Computed properties of V4SeTe7 (P3m1)

This crystal was built from Mo4SeTe7 (P3m1; itself made from MoTe2 by substitution) by replacing Mo by V.

Structure relaxed by rev-vdW-DF2 in the program VASP. Also run on that structure: LDA (GPAW).

Computing times, on virtual CPUs of a shared server
Method | k-points | One run
rev-vdW-DF2 (VASP) | 10×10×1 | not given
LDA (GPAW) | 10×10×1 | 27 min on 8 CPUs
One run is the wall time to compute the 12-atom cell from scratch, at fixed geometry with those k-points, plus any analysis of its bands, orbitals and charges, which differs between methods.

The density of states is a broadened average over interpolated bands, and can be 20% or more from the value at the Fermi level itself. The spins were started parallel, and another order may lie lower.

The crystal is trigonal (P3m1). Its primitive cell in extended XYZ format, in Å:
12
Lattice="3.556 0 0 -1.778 3.0796 0 0 0 26.8047" pbc="T T T"
Se 0 2.053 8.374
V 0 2.053 3.468
V 1.778 1.027 9.828
V 0 2.053 16.708
V 1.778 1.027 23.489
Te 1.778 1.027 1.722
Te 1.778 1.027 5.217
Te 0 2.053 11.632
Te 0 2.053 21.744
Te 1.778 1.027 14.96
Te 1.778 1.027 18.453
Te 0 2.053 25.234

Method | Formation energy (eV/atom) | Spin moment per atom (μB) | Volume per atom (Å³) | Density of states within 0.4 eV of E_F (states/eV per atom)
rev-vdW-DF2 | −0.343 | 0.29 | 24.46 | 0.59
LDA | n/a | 0.18 | n/a | 0.77

It has no band gap in rev-vdW-DF2, and the states at the Fermi level are mainly V d.